Relaxed structures: LiZnP

Biaxial strain was applied to LiZnP in the (111) plane. Positive strain is tensile. The atoms and the rest of the lattice relaxed, so that the only stress is the imposed one.

LiZnP (F-43m), -1% biaxial strain in the (111) plane, relaxed in r2SCAN (VASP):
{"group": "R3m", "cell": {"a": 3.992, "c": 9.912}, "sites": [["Li", "3a", 0, 0, 0.9994], ["P", "3a", 0, 0, 0.7502], ["Zn", "3a", 0, 0, 0.5004]]}

LiZnP (F-43m), -1% biaxial strain in the (111) plane, relaxed in PBEsol (Quantum ESPRESSO):
{"group": "R3m", "cell": {"a": 3.965, "c": 9.851}, "sites": [["Li", "3a", 0, 0, 0.999], ["P", "3a", 0, 0, 0.7503], ["Zn", "3a", 0, 0, 0.5007]]}

LiZnP (F-43m), -1% biaxial strain in the (111) plane, relaxed in PBEsol+D3 (SIESTA):
{"group": "R3m", "cell": {"a": 3.948, "c": 9.804}, "sites": [["Li", "3a", 0, 0, 0.9987], ["P", "3a", 0, 0, 0.7502], ["Zn", "3a", 0, 0, 0.5011]]}

LiZnP (F-43m), -2% biaxial strain in the (111) plane, relaxed in r2SCAN (VASP):
{"group": "R3m", "cell": {"a": 3.952, "c": 9.952}, "sites": [["Li", "3a", 0, 0, 0.9986], ["P", "3a", 0, 0, 0.7505], ["Zn", "3a", 0, 0, 0.5009]]}

LiZnP (F-43m), -2% biaxial strain in the (111) plane, relaxed in PBEsol (Quantum ESPRESSO):
{"group": "R3m", "cell": {"a": 3.925, "c": 9.893}, "sites": [["Li", "3a", 0, 0, 0.0019], ["P", "3a", 0, 0, 0.2494], ["Zn", "3a", 0, 0, 0.4986]]}

LiZnP (F-43m), -2% biaxial strain in the (111) plane, relaxed in PBEsol+D3 (SIESTA):
{"group": "R3m", "cell": {"a": 3.908, "c": 9.846}, "sites": [["Li", "3a", 0, 0, 0.0022], ["P", "3a", 0, 0, 0.2495], ["Zn", "3a", 0, 0, 0.4982]]}

LiZnP (F-43m), -3% biaxial strain in the (111) plane, relaxed in r2SCAN (VASP):
{"group": "R3m", "cell": {"a": 3.911, "c": 9.988}, "sites": [["Li", "3a", 0, 0, 0.0027], ["P", "3a", 0, 0, 0.249], ["Zn", "3a", 0, 0, 0.4983]]}

LiZnP (F-43m), -3% biaxial strain in the (111) plane, relaxed in PBEsol (Quantum ESPRESSO):
{"group": "R3m", "cell": {"a": 3.885, "c": 9.935}, "sites": [["Li", "3a", 0, 0, 0.9971], ["P", "3a", 0, 0, 0.7508], ["Zn", "3a", 0, 0, 0.5021]]}

LiZnP (F-43m), -3% biaxial strain in the (111) plane, relaxed in PBEsol+D3 (SIESTA):
{"group": "R3m", "cell": {"a": 3.868, "c": 9.885}, "sites": [["Li", "3a", 0, 0, 0.0034], ["P", "3a", 0, 0, 0.2494], ["Zn", "3a", 0, 0, 0.4973]]}

LiZnP (F-43m), -3% biaxial strain in the (111) plane, other dimensions held, relaxed in r2SCAN (VASP):
{"group": "R3m", "cell": {"a": 3.911, "c": 9.877}, "sites": [["Li", "3a", 0, 0, 0.0023], ["P", "3a", 0, 0, 0.2493], ["Zn", "3a", 0, 0, 0.4984]]}

LiZnP (F-43m), -3% biaxial strain in the (111) plane, other dimensions held, relaxed in PBEsol (Quantum ESPRESSO):
{"group": "R3m", "cell": {"a": 3.885, "c": 9.81}, "sites": [["Li", "3a", 0, 0, 0.9978], ["P", "3a", 0, 0, 0.7505], ["Zn", "3a", 0, 0, 0.5017]]}

LiZnP (F-43m), -3% biaxial strain in the (111) plane, other dimensions held, relaxed in PBEsol+D3 (SIESTA):
{"group": "R3m", "cell": {"a": 3.868, "c": 9.767}, "sites": [["Li", "3a", 0, 0, 0.0025], ["P", "3a", 0, 0, 0.2496], ["Zn", "3a", 0, 0, 0.4979]]}
